Relaxed structures: Zr4GaN2S

In Zr4GaN2S, every N atom was replaced by C or O. Each began in the structure of Zr4GaN2S, and the atoms and the lattice relaxed within its symmetry.

Zr4GaN2S (P-6m2), relaxed in vdW-DF3-opt1 (Quantum ESPRESSO):
{"group": "P-6m2", "cell": {"a": 3.309, "c": 12.89}, "sites": [["Ga", "1e", "2/3", "1/3", 0], ["N", "2h", "1/3", "2/3", 0.2618], ["S", "1b", 0, 0, 0.5], ["Zr", "2g", 0, 0, 0.1701], ["Zr", "2i", "2/3", "1/3", 0.3599]]}

Zr4GaN2S (P-6m2), relaxed in AM05 (VASP):
{"group": "P-6m2", "cell": {"a": 3.29, "c": 12.906}, "sites": [["Ga", "1e", "2/3", "1/3", 0], ["N", "2h", "1/3", "2/3", 0.2627], ["S", "1b", 0, 0, 0.5], ["Zr", "2g", 0, 0, 0.1714], ["Zr", "2i", "2/3", "1/3", 0.3606]]}

Zr4GaN2S (P-6m2), relaxed in revTPSS (VASP):
{"group": "P-6m2", "cell": {"a": 3.311, "c": 12.973}, "sites": [["Ga", "1e", "2/3", "1/3", 0], ["N", "2h", "1/3", "2/3", 0.2616], ["S", "1b", 0, 0, 0.5], ["Zr", "2g", 0, 0, 0.1695], ["Zr", "2i", "2/3", "1/3", 0.3595]]}

Zr4GaN2S (P-6m2), relaxed in LDA (SIESTA):
{"group": "P-6m2", "cell": {"a": 3.282, "c": 12.803}, "sites": [["Ga", "1e", "2/3", "1/3", 0], ["N", "2h", "1/3", "2/3", 0.2623], ["S", "1b", 0, 0, 0.5], ["Zr", "2g", 0, 0, 0.1704], ["Zr", "2i", "2/3", "1/3", 0.3606]]}

Zr4GaC2S (P-6m2), relaxed in PBEsol (our DFT code):
{"group": "P-6m2", "cell": {"a": 3.344, "c": 13.064}, "sites": [["C", "2h", "1/3", "2/3", 0.2653], ["Ga", "1e", "2/3", "1/3", 0], ["S", "1b", 0, 0, 0.5], ["Zr", "2g", 0, 0, 0.1715], ["Zr", "2i", "2/3", "1/3", 0.3618]]}

Zr4GaC2S (P-6m2), relaxed in vdW-DF3-opt1 (Quantum ESPRESSO):
{"group": "P-6m2", "cell": {"a": 3.357, "c": 13.07}, "sites": [["C", "2h", "1/3", "2/3", 0.2648], ["Ga", "1e", "2/3", "1/3", 0], ["S", "1b", 0, 0, 0.5], ["Zr", "2g", 0, 0, 0.1708], ["Zr", "2i", "2/3", "1/3", 0.3612]]}

Zr4GaC2S (P-6m2), relaxed in AM05 (VASP):
{"group": "P-6m2", "cell": {"a": 3.341, "c": 13.074}, "sites": [["C", "2h", "1/3", "2/3", 0.2655], ["Ga", "1e", "2/3", "1/3", 0], ["S", "1b", 0, 0, 0.5], ["Zr", "2g", 0, 0, 0.1719], ["Zr", "2i", "2/3", "1/3", 0.3618]]}

Zr4GaC2S (P-6m2), relaxed in revTPSS (VASP):
{"group": "P-6m2", "cell": {"a": 3.361, "c": 13.131}, "sites": [["C", "2h", "1/3", "2/3", 0.2647], ["Ga", "1e", "2/3", "1/3", 0], ["S", "1b", 0, 0, 0.5], ["Zr", "2g", 0, 0, 0.1706], ["Zr", "2i", "2/3", "1/3", 0.3606]]}

Zr4GaC2S (P-6m2), relaxed in HSE06 (our DFT code):
{"group": "P-6m2", "cell": {"a": 3.362, "c": 13.17}, "sites": [["C", "2h", "1/3", "2/3", 0.2668], ["Ga", "1e", "2/3", "1/3", 0], ["S", "1b", 0, 0, 0.5], ["Zr", "2g", 0, 0, 0.1737], ["Zr", "2i", "2/3", "1/3", 0.3611]]}

Zr4GaC2S (P-6m2), relaxed in LDA (SIESTA):
{"group": "P-6m2", "cell": {"a": 3.327, "c": 12.97}, "sites": [["C", "2h", "1/3", "2/3", 0.2648], ["Ga", "1e", "2/3", "1/3", 0], ["S", "1b", 0, 0, 0.5], ["Zr", "2g", 0, 0, 0.1707], ["Zr", "2i", "2/3", "1/3", 0.3618]]}

Zr4GaO2S (P-6m2), relaxed in PBEsol (our DFT code):
{"group": "P-6m2", "cell": {"a": 3.172, "c": 13.653}, "sites": [["Ga", "1e", "2/3", "1/3", 0], ["O", "2h", "1/3", "2/3", 0.2638], ["S", "1b", 0, 0, 0.5], ["Zr", "2g", 0, 0, 0.1617], ["Zr", "2i", "2/3", "1/3", 0.3678]]}

Zr4GaO2S (P-6m2), relaxed in AM05 (VASP):
{"group": "P-6m2", "cell": {"a": 3.168, "c": 13.677}, "sites": [["Ga", "1e", "2/3", "1/3", 0], ["O", "2h", "1/3", "2/3", 0.2638], ["S", "1b", 0, 0, 0.5], ["Zr", "2g", 0, 0, 0.1616], ["Zr", "2i", "2/3", "1/3", 0.3681]]}

Zr4GaO2S (P-6m2), relaxed in revTPSS (VASP):
{"group": "P-6m2", "cell": {"a": 3.183, "c": 13.781}, "sites": [["Ga", "1e", "2/3", "1/3", 0], ["O", "2h", "1/3", "2/3", 0.2628], ["S", "1b", 0, 0, 0.5], ["Zr", "2g", 0, 0, 0.1601], ["Zr", "2i", "2/3", "1/3", 0.3674]]}

Zr4GaO2S (P-6m2), relaxed in HSE06 (our DFT code):
{"group": "P-6m2", "cell": {"a": 3.177, "c": 13.793}, "sites": [["Ga", "1e", "2/3", "1/3", 0], ["O", "2h", "1/3", "2/3", 0.2654], ["S", "1b", 0, 0, 0.5], ["Zr", "2g", 0, 0, 0.1614], ["Zr", "2i", "2/3", "1/3", 0.3696]]}

Zr4GaO2S (P-6m2), held on the lattice of Zr4GaN2S, relaxed in r2SCAN (our DFT code):
{"group": "P-6m2", "cell": {"a": 3.328, "c": 12.959}, "sites": [["Ga", "1e", "2/3", "1/3", 0], ["O", "2h", "1/3", "2/3", 0.2621], ["S", "1b", 0, 0, 0.5], ["Zr", "2g", 0, 0, 0.1635], ["Zr", "2i", "2/3", "1/3", 0.3631]]}

Zr4GaO2S (P-6m2), held on the lattice of Zr4GaN2S, relaxed in PBEsol (our DFT code):
{"group": "P-6m2", "cell": {"a": 3.295, "c": 12.888}, "sites": [["Ga", "1e", "2/3", "1/3", 0], ["O", "2h", "1/3", "2/3", 0.2623], ["S", "1b", 0, 0, 0.5], ["Zr", "2g", 0, 0, 0.1663], ["Zr", "2i", "2/3", "1/3", 0.3624]]}

Zr4GaO2S (P-6m2), held on the lattice of Zr4GaN2S, relaxed in AM05 (VASP):
{"group": "P-6m2", "cell": {"a": 3.29, "c": 12.905}, "sites": [["Ga", "1e", "2/3", "1/3", 0], ["O", "2h", "1/3", "2/3", 0.2624], ["S", "1b", 0, 0, 0.5], ["Zr", "2g", 0, 0, 0.1659], ["Zr", "2i", "2/3", "1/3", 0.3629]]}

Zr4GaO2S (P-6m2), held on the lattice of Zr4GaN2S, relaxed in revTPSS (VASP):
{"group": "P-6m2", "cell": {"a": 3.311, "c": 12.97}, "sites": [["Ga", "1e", "2/3", "1/3", 0], ["O", "2h", "1/3", "2/3", 0.2614], ["S", "1b", 0, 0, 0.5], ["Zr", "2g", 0, 0, 0.1641], ["Zr", "2i", "2/3", "1/3", 0.362]]}

Zr4GaO2S (P-6m2), held on the lattice of Zr4GaN2S, relaxed in HSE06 (our DFT code):
{"group": "P-6m2", "cell": {"a": 3.304, "c": 12.975}, "sites": [["Ga", "1e", "2/3", "1/3", 0], ["O", "2h", "1/3", "2/3", 0.2628], ["S", "1b", 0, 0, 0.5], ["Zr", "2g", 0, 0, 0.1641], ["Zr", "2i", "2/3", "1/3", 0.3647]]}
